Trigonal YZr2Co4Zn from first principles

This crystal was modelled from ScZr2Rh4Zn (R-3m) by replacing Sc by Y, then replacing Rh by Co.

How was it computed?
r2SCAN: meta-GGA DFT (VASP), gave the structure
PBEsol: plane-wave DFT (VASP), relaxed for itself
MACE-MPA-0: machine-learned potential, relaxed for itself

Computing times, on virtual CPUs of a shared Intel Xeon server
Method | k-points | One run
r2SCAN (VASP) | 9×9×9 | not given
PBEsol (VASP) | 9×9×9 | not given
TM (VASP) | 9×9×9 | not given
MACE-MPA-0 | n/a | under 1 s on 1 CPU
PBEsol+DMFT (w2dynamics) | 10×10×10 | 13 min on 8 CPUs
One run is the wall time to compute the 8-atom cell from scratch, at fixed geometry with those k-points, plus any analysis of its bands, orbitals and charges, which differs between methods. DMFT's k-points and times are for primitive cells, which can have fewer atoms, and one run covers its bands and all the iterations of its loop.

r2SCAN tends to overstate a metal's moments. Bulk YZr2Co4Zn was computed with parallel spins. At its relaxed geometry under PBEsol, one antiparallel start ends within 15 meV per magnetic atom, so the true order is left open. That test may not hold for r2SCAN, which finds much larger moments.

Where are the atoms?
The crystal is trigonal (R-3m). Its primitive cell in JSON:
{"lattice_angstrom": [[0.0, 0.0, 4.4389], [-1.2784, 3.6254, 2.2194], [-6.5177, -3.6571, -2.2194]], "species": ["Y", "Zn", "Zr", "Zr", "Co", "Co", "Co", "Co"], "fractional": [[0.0, 0.0, 0.0], [0.5, 0.5, 0.5], [0.2403, 0.2403, 0.7208], [0.7597, 0.7597, 0.2792], [0.1248, 0.1248, 0.3743], [0.8752, 0.8752, 0.6257], [0.3812, 0.3812, 0.1437], [0.6188, 0.6188, 0.8563]]}

What does the calculation predict?
Formation energy (eV/atom): r2SCAN gives −0.163, PBEsol gives −0.205, MACE-MPA-0 gives −0.186
Spin moment per atom (μB): r2SCAN gives 0.28, PBEsol gives 0.14
Volume per atom (Å³): r2SCAN gives 15.70, PBEsol gives 14.91, MACE-MPA-0 gives 16.04
Bulk modulus (GPa): MACE-MPA-0 gives 117

It has no band gap in r2SCAN. Dynamical mean-field theory (PBEsol+DMFT in w2dynamics; U = 7.3 eV and J = 0.88 eV on Co d) describes the paramagnet at 600 K. Such results depend on U and J. The paramagnet is a Fermi liquid. It has a mass enhancement of 1.7 and no large unscreened d moment.

What is known of its stability?
At 0 K, MACE-MPA-0 finds no imaginary vibration in a supercell of 32 atoms.